Relaxed structures: C

Biaxial strain was applied to a sheet of pure C in its plane. Positive strain is tensile. Only the atoms relaxed in the strained cells.

A sheet of C, -0.5% biaxial strain in its plane, relaxed in r2SCAN:
2
Lattice="2.4436 -0.0006 0 -1.2212 2.1166 0 0 0 13" pbc="T T F"
C 2.138 0.176 6.5
C 0.917 0.882 6.5

A sheet of C, +0.5% biaxial strain in its plane, relaxed in r2SCAN:
2
Lattice="2.4682 -0.0007 0 -1.2335 2.1378 0 0 0 13" pbc="T T F"
C 2.16 0.178 6.5
C 0.926 0.89 6.5
